Computed properties of SrVP2 (Cmce)

SrVP2 was modelled from SrVN2 (P21/c) by replacing N by P.

The geometry is from r2SCAN (VASP, 520 eV cutoff) under symmetry constraints. Values from PBEsol (VASP) and the machine-learned potential PET-OMat-S follow a separate relaxation.

Computing times, on virtual CPUs of a shared server
Method | k-points | One run
r2SCAN (VASP) | 5×4×5 | not given
PBEsol (VASP) | 5×4×5 | not given
rSCAN (Quantum ESPRESSO) | 5×4×5 | 12 min on 16 CPUs
PET-OMat-S | n/a | under 1 s on 1 CPU
One run is the wall time to compute the 16-atom cell from scratch, at fixed geometry with those k-points, plus any analysis of its bands, orbitals and charges, which differs between methods.

A machine-learned potential finds that this structure, once disturbed, distorts and gains at least 97 meV per atom. The density of states is a broadened average over interpolated bands, and can be 20% or more from the value at the Fermi level itself. The formation energy's elemental references include orthorhombic P.

The crystal is orthorhombic (Cmce). Its primitive cell in POSCAR format:
SrVP2
1.0
7.226 0 -0.2599
0 8.9009 0
-2.7861 0 5.9669
P V Sr
8 4 4
Direct
0.2328 0.8916 0.1164
0.7672 0.3916 0.3836
0.7672 0.1084 0.8836
0.2328 0.6084 0.6164
0.2932 0.25 0.8966
0.7068 0.75 0.6034
0.7068 0.75 0.1034
0.2932 0.25 0.3966
0.1225 0.3677 0.5612
0.8775 0.8677 0.9388
0.8775 0.6323 0.4388
0.1225 0.1323 0.0612
0.3352 0.9383 0.6676
0.6648 0.4383 0.8324
0.6648 0.0617 0.3324
0.3352 0.5617 0.1676

Method | Formation energy (eV/atom) | Volume per atom (Å³) | Density of states within 0.4 eV of E_F (states/eV per atom)
r2SCAN | −0.843 | 23.58 | 0.47
PBEsol | −0.694 | 21.56 | 0.60
PET-OMat-S | −0.683 | 23.51 | n/a

It has no band gap in r2SCAN, and the states at the Fermi level are mainly V d.

At 0 K, PET-OMat-S finds it unstable against strain.